Relaxed structures: V3Mo5N8

In V3Mo5N8, one N atom in 16 (next to 3 Mo and 3 V) was replaced by O, S or As. All runs used one cell of 32 atoms, in which the atoms and the lattice relaxed.

V3Mo5N8 (P-3m1), relaxed in SG4 (VASP):
{"group": "P-3m1", "cell": {"a": 5.581, "c": 5.502}, "sites": [["Mo", "1a", 0, 0, 0], ["Mo", "1b", 0, 0, 0.5], ["Mo", "3f", 0, 0.5, 0.5], ["N", "2d", "1/3", "2/3", 0.2359], ["N", "6i", 0.1693, 0.3386, 0.7593], ["V", "3e", 0, 0.5, 0]]}

V3Mo5N8 (P-3m1), relaxed in HSE06 (our DFT code):
{"group": "P-3m1", "cell": {"a": 5.579, "c": 5.488}, "sites": [["Mo", "1a", 0, 0, 0], ["Mo", "1b", 0, 0, 0.5], ["Mo", "3f", 0, 0.5, 0.5], ["N", "2d", "1/3", "2/3", 0.2347], ["N", "6i", 0.1695, 0.339, 0.7601], ["V", "3e", 0, 0.5, 0]]}

O substituting for N (next to 3 Mo and 3 V) in V3Mo5N8 (P-3m1), 1 in 16, relaxed in r2SCAN (our DFT code):
{"group": "P3m1", "cell": {"a": 5.65, "c": 11.027}, "sites": [["Mo", "1a", 0, 0, 0.0052], ["Mo", "1a", 0, 0, 0.2544], ["Mo", "1a", 0, 0, 0.5045], ["Mo", "1a", 0, 0, 0.7551], ["Mo", "3d", 0.0199, 0.51, 0.5072], ["Mo", "3d", 0.5079, 0.0159, 0.0043], ["N", "1b", "1/3", "2/3", 0.1298], ["N", "1b", "1/3", "2/3", 0.639], ["N", "1c", "2/3", "1/3", 0.8687], ["N", "3d", 0.169, 0.338, 0.3743], ["N", "3d", 0.17, 0.34, 0.8755], ["N", "3d", 0.3379, 0.169, 0.1367], ["N", "3d", 0.3398, 0.1699, 0.6335], ["O", "1c", "2/3", "1/3", 0.3717], ["V", "3d", 0.0299, 0.5149, 0.2522], ["V", "3d", 0.5021, 0.0042, 0.7554]]}

O substituting for N (next to 3 Mo and 3 V) in V3Mo5N8 (P-3m1), 1 in 16, relaxed in PBEsol (our DFT code):
{"group": "P3m1", "cell": {"a": 5.594, "c": 11.008}, "sites": [["Mo", "1a", 0, 0, 0.005], ["Mo", "1a", 0, 0, 0.2544], ["Mo", "1a", 0, 0, 0.5045], ["Mo", "1a", 0, 0, 0.7549], ["Mo", "3d", 0.0122, 0.5061, 0.5073], ["Mo", "3d", 0.5024, 0.0048, 0.0044], ["N", "1b", "1/3", "2/3", 0.1342], ["N", "1b", "1/3", "2/3", 0.6363], ["N", "1c", "2/3", "1/3", 0.872], ["N", "3d", 0.1692, 0.3384, 0.3749], ["N", "3d", 0.1697, 0.3395, 0.875], ["N", "3d", 0.3385, 0.1693, 0.1351], ["N", "3d", 0.3389, 0.1694, 0.6339], ["O", "1c", "2/3", "1/3", 0.3679], ["V", "3d", 0.0212, 0.5106, 0.2529], ["V", "3d", 0.5023, 0.0046, 0.7555]]}

O substituting for N (next to 3 Mo and 3 V) in V3Mo5N8 (P-3m1), 1 in 16, relaxed in SG4 (VASP):
{"group": "P3m1", "cell": {"a": 5.589, "c": 11.014}, "sites": [["Mo", "1a", 0, 0, 0.005], ["Mo", "1a", 0, 0, 0.2544], ["Mo", "1a", 0, 0, 0.5045], ["Mo", "1a", 0, 0, 0.7549], ["Mo", "3d", 0.0118, 0.5059, 0.5073], ["Mo", "3d", 0.5021, 0.0042, 0.0044], ["N", "1b", "1/3", "2/3", 0.134], ["N", "1b", "1/3", "2/3", 0.636], ["N", "1c", "2/3", "1/3", 0.8723], ["N", "3d", 0.1691, 0.3382, 0.3751], ["N", "3d", 0.1696, 0.3393, 0.8751], ["N", "3d", 0.3384, 0.1692, 0.1349], ["N", "3d", 0.3386, 0.1693, 0.6338], ["O", "1c", "2/3", "1/3", 0.3684], ["V", "3d", 0.0203, 0.5102, 0.2528], ["V", "3d", 0.5022, 0.0044, 0.7555]]}

O substituting for N (next to 3 Mo and 3 V) in V3Mo5N8 (P-3m1), 1 in 16, relaxed in HSE06 (our DFT code):
{"group": "P3m1", "cell": {"a": 5.612, "c": 10.958}, "sites": [["Mo", "1a", 0, 0, 0.0051], ["Mo", "1a", 0, 0, 0.2545], ["Mo", "1a", 0, 0, 0.5041], ["Mo", "1a", 0, 0, 0.7549], ["Mo", "3d", 0.0222, 0.5111, 0.507], ["Mo", "3d", 0.5097, 0.0193, 0.0045], ["N", "1b", "1/3", "2/3", 0.1265], ["N", "1b", "1/3", "2/3", 0.6393], ["N", "1c", "2/3", "1/3", 0.8684], ["N", "3d", 0.1689, 0.3378, 0.3745], ["N", "3d", 0.1701, 0.3403, 0.8761], ["N", "3d", 0.3371, 0.1686, 0.1363], ["N", "3d", 0.3402, 0.1701, 0.6329], ["O", "1c", "2/3", "1/3", 0.3777], ["V", "3d", 0.037, 0.5185, 0.2519], ["V", "3d", 0.5012, 0.0024, 0.7554]]}

S substituting for N (next to 3 Mo and 3 V) in V3Mo5N8 (P-3m1), 1 in 16, relaxed in r2SCAN (our DFT code):
{"group": "P3m1", "cell": {"a": 5.717, "c": 11.077}, "sites": [["Mo", "1a", 0, 0, 0.0045], ["Mo", "1a", 0, 0, 0.2539], ["Mo", "1a", 0, 0, 0.5049], ["Mo", "1a", 0, 0, 0.7554], ["Mo", "3d", 0.0273, 0.5137, 0.5121], ["Mo", "3d", 0.5121, 0.0243, 0.0036], ["N", "1b", "1/3", "2/3", 0.1188], ["N", "1b", "1/3", "2/3", 0.6469], ["N", "1c", "2/3", "1/3", 0.8668], ["N", "3d", 0.17, 0.3401, 0.8766], ["N", "3d", 0.1702, 0.3405, 0.3744], ["N", "3d", 0.3325, 0.1663, 0.1336], ["N", "3d", 0.3373, 0.1686, 0.6352], ["S", "1c", "2/3", "1/3", 0.3692], ["V", "3d", 0.0058, 0.5029, 0.7579], ["V", "3d", 0.0466, 0.5233, 0.2485]]}

S substituting for N (next to 3 Mo and 3 V) in V3Mo5N8 (P-3m1), 1 in 16, relaxed in PBEsol (our DFT code):
{"group": "P3m1", "cell": {"a": 5.655, "c": 11.064}, "sites": [["Mo", "1a", 0, 0, 0.0042], ["Mo", "1a", 0, 0, 0.2537], ["Mo", "1a", 0, 0, 0.5043], ["Mo", "1a", 0, 0, 0.7552], ["Mo", "3d", 0.0219, 0.511, 0.512], ["Mo", "3d", 0.5065, 0.0131, 0.0033], ["N", "1b", "1/3", "2/3", 0.1235], ["N", "1b", "1/3", "2/3", 0.6458], ["N", "1c", "2/3", "1/3", 0.87], ["N", "3d", 0.1699, 0.3398, 0.3749], ["N", "3d", 0.17, 0.34, 0.8759], ["N", "3d", 0.3337, 0.1669, 0.1328], ["N", "3d", 0.3373, 0.1686, 0.6354], ["S", "1c", "2/3", "1/3", 0.3695], ["V", "3d", 0.0006, 0.5003, 0.7572], ["V", "3d", 0.0377, 0.5189, 0.2485]]}

S substituting for N (next to 3 Mo and 3 V) in V3Mo5N8 (P-3m1), 1 in 16, relaxed in SG4 (VASP):
{"group": "P3m1", "cell": {"a": 5.647, "c": 11.073}, "sites": [["Mo", "1a", 0, 0, 0.0042], ["Mo", "1a", 0, 0, 0.2537], ["Mo", "1a", 0, 0, 0.5043], ["Mo", "1a", 0, 0, 0.7553], ["Mo", "3d", 0.0214, 0.5107, 0.512], ["Mo", "3d", 0.5058, 0.0116, 0.0033], ["N", "1b", "1/3", "2/3", 0.1239], ["N", "1b", "1/3", "2/3", 0.6455], ["N", "1c", "2/3", "1/3", 0.8707], ["N", "3d", 0.1698, 0.3395, 0.375], ["N", "3d", 0.1699, 0.3398, 0.8758], ["N", "3d", 0.3339, 0.1669, 0.1326], ["N", "3d", 0.3371, 0.1685, 0.6352], ["S", "1c", "2/3", "1/3", 0.3697], ["V", "3d", 0.0363, 0.5181, 0.2485], ["V", "3d", 0.5005, 0.0009, 0.7571]]}

S substituting for N (next to 3 Mo and 3 V) in V3Mo5N8 (P-3m1), 1 in 16, relaxed in HSE06 (our DFT code):
{"group": "P3m1", "cell": {"a": 5.676, "c": 11.009}, "sites": [["Mo", "1a", 0, 0, 0.0048], ["Mo", "1a", 0, 0, 0.2542], ["Mo", "1a", 0, 0, 0.5046], ["Mo", "1a", 0, 0, 0.7551], ["Mo", "3d", 0.0273, 0.5137, 0.5118], ["Mo", "3d", 0.5133, 0.0266, 0.004], ["N", "1b", "1/3", "2/3", 0.1174], ["N", "1b", "1/3", "2/3", 0.6454], ["N", "1c", "2/3", "1/3", 0.8672], ["N", "3d", 0.17, 0.3399, 0.8772], ["N", "3d", 0.1705, 0.341, 0.375], ["N", "3d", 0.3321, 0.1661, 0.1332], ["N", "3d", 0.3373, 0.1686, 0.635], ["S", "1c", "2/3", "1/3", 0.368], ["V", "3d", 0.0098, 0.5049, 0.758], ["V", "3d", 0.0511, 0.5256, 0.2488]]}

As substituting for N (next to 3 Mo and 3 V) in V3Mo5N8 (P-3m1), 1 in 16, relaxed in r2SCAN (our DFT code):
{"group": "P3m1", "cell": {"a": 5.738, "c": 11.115}, "sites": [["As", "1c", "2/3", "1/3", 0.3693], ["Mo", "1a", 0, 0, 0.0036], ["Mo", "1a", 0, 0, 0.2534], ["Mo", "1a", 0, 0, 0.5051], ["Mo", "1a", 0, 0, 0.7554], ["Mo", "3d", 0.0294, 0.5147, 0.5141], ["Mo", "3d", 0.5126, 0.0252, 0.0032], ["N", "1b", "1/3", "2/3", 0.1155], ["N", "1b", "1/3", "2/3", 0.6515], ["N", "1c", "2/3", "1/3", 0.867], ["N", "3d", 0.1698, 0.3396, 0.8769], ["N", "3d", 0.1702, 0.3404, 0.374], ["N", "3d", 0.3311, 0.1656, 0.1321], ["N", "3d", 0.3373, 0.1686, 0.6362], ["V", "3d", 0.0048, 0.5024, 0.7585], ["V", "3d", 0.0499, 0.5249, 0.2466]]}

As substituting for N (next to 3 Mo and 3 V) in V3Mo5N8 (P-3m1), 1 in 16, relaxed in PBEsol (our DFT code):
{"group": "P3m1", "cell": {"a": 5.675, "c": 11.114}, "sites": [["As", "1c", "2/3", "1/3", 0.3692], ["Mo", "1a", 0, 0, 0.0038], ["Mo", "1a", 0, 0, 0.2536], ["Mo", "1a", 0, 0, 0.5046], ["Mo", "1a", 0, 0, 0.7555], ["Mo", "3d", 0.0254, 0.5127, 0.515], ["Mo", "3d", 0.5079, 0.0158, 0.0027], ["N", "1b", "1/3", "2/3", 0.1194], ["N", "1b", "1/3", "2/3", 0.65], ["N", "1c", "2/3", "1/3", 0.87], ["N", "3d", 0.1698, 0.3397, 0.8762], ["N", "3d", 0.1699, 0.3398, 0.3746], ["N", "3d", 0.3323, 0.1662, 0.1316], ["N", "3d", 0.337, 0.1685, 0.6361], ["V", "3d", 0.0007, 0.5004, 0.7582], ["V", "3d", 0.0428, 0.5214, 0.2455]]}

As substituting for N (next to 3 Mo and 3 V) in V3Mo5N8 (P-3m1), 1 in 16, relaxed in SG4 (VASP):
{"group": "P3m1", "cell": {"a": 5.668, "c": 11.127}, "sites": [["As", "1c", "2/3", "1/3", 0.3694], ["Mo", "1a", 0, 0, 0.0038], ["Mo", "1a", 0, 0, 0.2537], ["Mo", "1a", 0, 0, 0.5045], ["Mo", "1a", 0, 0, 0.7555], ["Mo", "3d", 0.025, 0.5125, 0.5152], ["Mo", "3d", 0.5072, 0.0143, 0.0026], ["N", "1b", "1/3", "2/3", 0.1196], ["N", "1b", "1/3", "2/3", 0.6498], ["N", "1c", "2/3", "1/3", 0.8705], ["N", "3d", 0.1697, 0.3394, 0.8763], ["N", "3d", 0.1697, 0.3395, 0.3749], ["N", "3d", 0.3324, 0.1662, 0.1315], ["N", "3d", 0.3368, 0.1684, 0.6361], ["V", "3d", 0.0415, 0.5208, 0.2452], ["V", "3d", 0.5001, 0.0002, 0.7581]]}

As substituting for N (next to 3 Mo and 3 V) in V3Mo5N8 (P-3m1), 1 in 16, relaxed in HSE06 (our DFT code):
{"group": "P3m1", "cell": {"a": 5.695, "c": 11.048}, "sites": [["As", "1c", "2/3", "1/3", 0.3683], ["Mo", "1a", 0, 0, 0.0038], ["Mo", "1a", 0, 0, 0.2535], ["Mo", "1a", 0, 0, 0.5049], ["Mo", "1a", 0, 0, 0.755], ["Mo", "3d", 0.0286, 0.5143, 0.5138], ["Mo", "3d", 0.5135, 0.0269, 0.0036], ["N", "1b", "1/3", "2/3", 0.1147], ["N", "1b", "1/3", "2/3", 0.6501], ["N", "1c", "2/3", "1/3", 0.8673], ["N", "3d", 0.1697, 0.3395, 0.8773], ["N", "3d", 0.1704, 0.3407, 0.3744], ["N", "3d", 0.3308, 0.1654, 0.1318], ["N", "3d", 0.3377, 0.1688, 0.6359], ["V", "3d", 0.0089, 0.5044, 0.7588], ["V", "3d", 0.0538, 0.5269, 0.2472]]}
